Crystal record: BaMgO4 (C2)

This crystal was derived from SrCaO4 (C2) by replacing Ca by Mg, then replacing Sr by Ba.

The geometry is from HSE06 (VASP, 520 eV cutoff) under symmetry constraints. Single-point runs followed with RPA@r2SCAN (VASP). Values from r2SCAN (VASP) follow a separate relaxation.

Computing times, on virtual CPUs of a shared Intel Xeon server
Method | k-points | One run
HSE06 (VASP) | 4×4×3 | 4.8 min on 4 CPUs
r2SCAN (VASP) | 8×8×5 | 3 min on 1 CPU
TASK (VASP) | 8×8×5 | 2.6 min on 1 CPU
DD-r2SCANH (VASP) | 5×5×3 | 2.8 min on 8 CPUs
RPA@r2SCAN (VASP) | n/a | 31 min on 8 CPUs
One run is the wall time to compute the 6-atom cell from scratch, at fixed geometry with those k-points, plus any analysis of its bands, orbitals and charges, which differs between methods. One run of DD-r2SCANH (VASP) leaves out the run for its permittivity. Semilocal runs correct the energies, forces and stresses of HSE06 (VASP) for a coarse k-mesh, and a single run's time leaves them out. The RPA's time for a cell covers about twenty starts of its program, on the primitive cell and several k-meshes, which count as one run.

The RPA's numerical error is about 5 meV per atom in a crystal with a clear gap and 15 in one without, or at times three times that, so it doesn't resolve smaller differences. The HSE06 k-mesh is coarse, which can put its gap about 0.05 eV off.

data_BaMgO4
_symmetry_space_group_name_H-M 'C2'
_symmetry_Int_Tables_number 5
_cell_length_a 6.613
_cell_length_b 3.931
_cell_length_c 6.948
_cell_angle_alpha 90
_cell_angle_beta 116.35
_cell_angle_gamma 90
loop_
_atom_site_label
_atom_site_fract_x
_atom_site_fract_y
_atom_site_fract_z
O1 0.2188 0.0203 0.7584
O2 0.2535 0.2502 0.3748
Mg1 0 0.3388 0.5
Ba1 0 0.0124 0

Ba has 8 O at 2.57 to 2.74 Å; Mg has 6 O at 2.14 to 2.23 Å.

Property | HSE06 | r2SCAN | RPA@r2SCAN
Band gap (eV) | 4.12 | 2.88 | n/a
Formation energy (eV/atom) | −1.646 | −1.793 | −1.807
Volume per atom (Å³) | 13.49 | 13.48 | n/a
Harmonic-mean electron mass (m_e) | 1.012 | 1.231 | n/a
Harmonic-mean hole mass (m_e) | 2.33 | n/a | n/a

In HSE06 the gap is indirect; the conduction edge is mainly Ba d and O p. The hybrid DD-r2SCANH in the program VASP disagrees on the band gap, giving 5.32 eV.

At 0 K, the machine-learned potential MACE-MPA-0 finds no imaginary vibration in a supercell of 24 atoms.